Relaxed structures: Mo2SeS3

In a sheet of Mo2SeS3, every Mo atom was replaced by W or Re. Each began in the structure of Mo2SeS3, and the atoms and the in-plane lattice relaxed within its symmetry.

A sheet of W2SeS3, relaxed in LDA (Quantum ESPRESSO):
6
Lattice="0 5.4586 0 -3.155 0 0 0 0 16.2672" pbc="T T F"
S -1.577 0.908 6.523
S 0 3.641 6.495
W 0 1.832 8.056
W -1.577 4.536 8.056
S 0 3.639 9.605
Se -1.577 0.909 9.772

A sheet of Re2SeS3, unstable to distortion according to a learned potential, relaxed in LDA (Quantum ESPRESSO):
6
Lattice="0 5.6547 0 -3.0061 0 0 0 0 16.2266" pbc="T T F"
S 0 3.806 6.333
S -1.503 0.881 6.687
Re 0 2.174 8.026
Re -1.503 4.506 8.03
Se -1.503 0.873 9.581
S 0 3.782 9.732
